Relaxed structures: MgZrPd2

Films of MgZrPd2 with (110) faces were cut to different thicknesses. Each has the bulk's composition, and bare surfaces. The in-plane lattice was held at the bulk's, and all atoms relaxed.

The (110) surface of MgZrPd2 (P4/mmm), 4.5 Å film, relaxed in r2SCAN:
8
Lattice="6.5613 0 0 0 4.6169 0 0 0 15.2697" pbc="T T F"
Zr 3.281 2.308 6.418
Mg 0 2.308 6.483
Pd 1.724 0 6.7
Pd 4.837 0 6.7
Pd 1.724 2.308 8.57
Pd 4.837 2.308 8.57
Mg 0 0 8.787
Zr 3.281 0 8.852

The (110) surface of MgZrPd2 (P4/mmm), 4.5 Å film, relaxed in PBEsol:
8
Lattice="6.6107 0 0 0 4.541 0 0 0 15.2697" pbc="T T F"
Zr 3.305 2.271 6.418
Mg 0 2.271 6.473
Pd 1.748 0 6.717
Pd 4.863 0 6.717
Pd 1.748 2.271 8.553
Pd 4.863 2.271 8.553
Mg 0 0 8.796
Zr 3.305 0 8.852

The (110) surface of MgZrPd2 (P4/mmm), 6.8 Å film, relaxed in r2SCAN:
12
Lattice="6.5613 0 0 0 4.6169 0 0 0 17.5395" pbc="T T F"
Zr 3.281 2.308 6.391
Mg 0 2.308 6.498
Pd 1.653 0 6.646
Pd 4.908 0 6.646
Mg 0 0 8.77
Zr 3.281 0 8.77
Pd 1.751 2.308 8.77
Pd 4.811 2.308 8.77
Pd 1.653 0 10.893
Pd 4.908 0 10.893
Mg 0 2.308 11.041
Zr 3.281 2.308 11.148

The (110) surface of MgZrPd2 (P4/mmm), 6.8 Å film, relaxed in PBEsol:
12
Lattice="6.6107 0 0 0 4.541 0 0 0 17.5395" pbc="T T F"
Zr 3.305 2.271 6.41
Mg 0 2.271 6.488
Pd 1.68 0 6.666
Pd 4.93 0 6.666
Mg 0 0 8.77
Zr 3.305 0 8.77
Pd 1.767 2.271 8.77
Pd 4.844 2.271 8.77
Pd 1.68 0 10.874
Pd 4.93 0 10.874
Mg 0 2.271 11.051
Zr 3.305 2.271 11.129

The (110) surface of MgZrPd2 (P4/mmm), 9.1 Å film, relaxed in r2SCAN:
16
Lattice="6.5613 0 0 0 4.6169 0 0 0 19.8092" pbc="T T F"
Mg 0 2.308 6.447
Zr 3.281 2.308 6.35
Pd 1.644 0 6.635
Pd 4.917 0 6.635
Zr 3.281 0 8.731
Pd 1.719 2.308 8.67
Pd 4.842 2.308 8.67
Mg 0 0 8.819
Mg 0 2.308 10.99
Pd 1.719 0 11.139
Pd 4.842 0 11.139
Zr 3.281 2.308 11.078
Pd 1.644 2.308 13.174
Pd 4.917 2.308 13.174
Mg 0 0 13.362
Zr 3.281 0 13.459

The (110) surface of MgZrPd2 (P4/mmm), 9.1 Å film, relaxed in PBEsol:
16
Lattice="6.6107 0 0 0 4.541 0 0 0 19.8092" pbc="T T F"
Mg 0 2.271 6.445
Zr 3.305 2.271 6.382
Pd 1.672 0 6.666
Pd 4.939 0 6.666
Pd 1.734 2.271 8.677
Pd 4.877 2.271 8.677
Mg 0 0 8.823
Zr 3.305 0 8.751
Mg 0 2.271 10.986
Pd 1.734 0 11.132
Pd 4.877 0 11.132
Zr 3.305 2.271 11.059
Pd 1.672 2.271 13.143
Pd 4.939 2.271 13.143
Mg 0 0 13.364
Zr 3.305 0 13.428
